Crystal record: Ca2OS (Pmmn)

Ca2OS was derived from Mg2OS (Pmmn) by replacing Mg by Ca.

We optimised the atoms and lattice with plane-wave PBEsol in Quantum ESPRESSO, keeping the symmetry. We then ran the hybrid HSE06 (VASP) on the result. For comparison we relaxed it with the machine-learned potential CHGNet 0.3.0 and r2SCAN (VASP).

Computing times, on virtual CPUs of a shared Intel Xeon server
Method | k-points | One run
PBEsol (Quantum ESPRESSO) | 7×6×3 | 2.8 min on 2 CPUs
r2SCAN (VASP) | 7×6×3 | not given
mTASK (VASP) | 7×6×3 | not given
HSE06 (VASP) | 4×3×2 | not given
CHGNet 0.3.0 | n/a | under 1 s on 1 CPU
One run is the wall time to compute the 8-atom cell from scratch, at fixed geometry with those k-points, plus any analysis of its bands, orbitals and charges, which differs between methods.

The formation energy's elemental references include the S8 molecule.

Property | Method and value
Band gap (eV) | PBEsol gives 2.31, HSE06 gives 3.53, r2SCAN gives 2.90
Formation energy (eV/atom) | PBEsol gives −2.564, r2SCAN gives −2.766
Volume per atom (Å³) | PBEsol gives 18.67, CHGNet 0.3.0 gives 19.49, r2SCAN gives 19.28
Bulk modulus (GPa) | CHGNet 0.3.0 gives 66
Harmonic-mean electron mass (m_e) | r2SCAN gives 0.513
Harmonic-mean hole mass (m_e) | r2SCAN gives 0.57

In PBEsol the gap is direct; the valence edge is mainly S p; the conduction edge is mainly Ca d.

At 0 K, CHGNet 0.3.0 finds no imaginary vibration in a supercell of 32 atoms.

The crystal is orthorhombic (Pmmn). Its primitive cell in POSCAR format:
Ca2OS
1.0
3.7937 0 0
0 4.5347 0
0 0 8.6831
O Ca S
2 4 2
Direct
0 0 0.4145
0.5 0.5 0.5855
0 0 0.1564
0.5 0.5 0.8436
0 0.5 0.4335
0.5 0 0.5665
0 0 0.8324
0.5 0.5 0.1676